Relaxed structures: Ag5Cu

Films of Ag5Cu were cut with (10-10) or (11-20) faces. Each has the bulk's composition, and bare surfaces. Indices refer to the conventional cell of the ordered crystal (P-3m1). On the cubic axes of the simpler crystal in which Cu and Ag aren't told apart, (10-10) is of the type {211} and (11-20) is of the type {110}. The in-plane lattice was held at the bulk's, and all atoms relaxed.

The (10-10) surface of Ag5Cu (P-3m1), 12.3 Å film, relaxed in r2SCAN:
30
Lattice="2.8737 0 0 0 13.7524 0 0 0 24.4803" pbc="T T F"
Ag 0 4.977 6.226
Ag 0 12.227 6.964
Ag 1.437 7.256 7.158
Ag 0 2.473 7.523
Ag 0 9.53 8.114
Cu 1.437 0.355 8.165
Ag 1.437 4.745 8.645
Ag 1.437 11.7 9.332
Ag 0 7.068 9.675
Ag 1.437 2.282 10.108
Cu 0 0.049 10.221
Ag 1.437 9.296 10.772
Ag 0 4.606 11.149
Ag 0 11.571 11.846
Cu 1.437 0 12.24
Ag 1.437 6.876 12.24
Ag 0 2.182 12.634
Ag 0 9.146 13.331
Ag 1.437 4.456 13.708
Cu 0 13.703 14.259
Ag 1.437 11.471 14.372
Ag 0 6.684 14.806
Ag 1.437 2.053 15.148
Ag 1.437 9.007 15.835
Cu 1.437 13.398 16.315
Ag 0 4.222 16.366
Ag 0 11.279 16.957
Ag 1.437 6.497 17.322
Ag 0 1.525 17.516
Ag 0 8.776 18.254

The (10-10) surface of Ag5Cu (P-3m1), 12.3 Å film, relaxed in PBEsol:
30
Lattice="2.8413 0 0 0 13.6106 0 0 0 24.4803" pbc="T T F"
Ag 0 4.936 6.308
Ag 0 12.062 7.012
Ag 1.421 7.183 7.23
Ag 0 2.474 7.615
Cu 1.421 0.348 8.169
Ag 0 9.425 8.179
Ag 1.421 4.711 8.701
Ag 1.421 11.578 9.359
Ag 0 6.996 9.715
Ag 1.421 2.264 10.145
Cu 0 0.05 10.22
Ag 1.421 9.2 10.785
Ag 0 4.562 11.173
Ag 0 11.446 11.842
Cu 1.421 0 12.24
Ag 1.421 6.805 12.24
Ag 0 2.165 12.638
Ag 0 9.049 13.307
Ag 1.421 4.411 13.695
Ag 1.421 11.347 14.335
Cu 0 13.561 14.261
Ag 0 6.614 14.765
Ag 1.421 2.032 15.121
Ag 1.421 8.899 15.779
Ag 0 4.186 16.301
Cu 1.421 13.263 16.311
Ag 0 11.137 16.866
Ag 1.421 6.427 17.25
Ag 0 1.548 17.469
Ag 0 8.674 18.172

The (11-20) surface of Ag5Cu (P-3m1), 8.5 Å film, relaxed in r2SCAN:
36
Lattice="13.7524 0 0 0 4.9773 0 0 0 20.1016" pbc="T T F"
Ag 9.238 0.762 6.462
Ag 2.08 0.911 6.546
Ag 6.876 2.489 6.451
Ag 11.673 4.066 6.546
Ag 4.514 4.216 6.462
Cu 0 2.489 7.061
Ag 6.876 0 7.794
Ag 4.521 1.717 7.793
Ag 9.231 3.26 7.793
Ag 11.54 1.546 7.871
Ag 2.213 3.432 7.871
Cu 0 0 8.046
Ag 9.202 0.753 9.346
Ag 6.876 2.489 9.324
Ag 4.55 4.225 9.346
Ag 2.177 0.947 9.353
Ag 11.575 4.03 9.353
Cu 0 2.489 9.493
Cu 0 0 10.609
Ag 11.575 1.542 10.748
Ag 2.177 3.436 10.748
Ag 6.876 0 10.777
Ag 4.55 1.736 10.756
Ag 9.202 3.241 10.756
Cu 0 2.489 12.055
Ag 2.213 0.943 12.231
Ag 11.54 4.034 12.231
Ag 9.231 0.772 12.308
Ag 6.876 2.489 12.308
Ag 4.521 4.206 12.308
Cu 0 0 13.041
Ag 11.673 1.578 13.556
Ag 4.514 1.727 13.64
Ag 9.238 3.25 13.64
Ag 2.08 3.4 13.556
Ag 6.876 0 13.651

The (11-20) surface of Ag5Cu (P-3m1), 8.5 Å film, relaxed in PBEsol:
36
Lattice="13.6106 0 0 0 4.9213 0 0 0 20.1016" pbc="T T F"
Ag 9.14 0.761 6.504
Ag 6.805 2.461 6.494
Ag 4.471 4.16 6.504
Ag 2.073 0.89 6.58
Ag 11.537 4.031 6.58
Cu 0 2.461 7.049
Ag 6.805 0 7.826
Ag 4.477 1.691 7.828
Ag 9.133 3.23 7.828
Ag 11.42 1.542 7.899
Ag 2.191 3.379 7.899
Cu 0 0 8.056
Ag 6.805 2.461 9.332
Ag 9.106 0.753 9.351
Ag 2.159 0.922 9.359
Ag 11.452 3.999 9.359
Ag 4.505 4.168 9.351
Cu 0 2.461 9.481
Cu 0 0 10.62
Ag 11.452 1.538 10.742
Ag 2.159 3.383 10.742
Ag 6.805 0 10.77
Ag 4.505 1.708 10.75
Ag 9.106 3.214 10.75
Cu 0 2.461 12.045
Ag 2.191 0.919 12.202
Ag 11.42 4.003 12.202
Ag 9.133 0.77 12.274
Ag 6.805 2.461 12.275
Ag 4.477 4.152 12.274
Cu 0 0 13.053
Ag 11.537 1.571 13.522
Ag 2.073 3.35 13.522
Ag 6.805 0 13.607
Ag 4.471 1.699 13.598
Ag 9.14 3.222 13.598
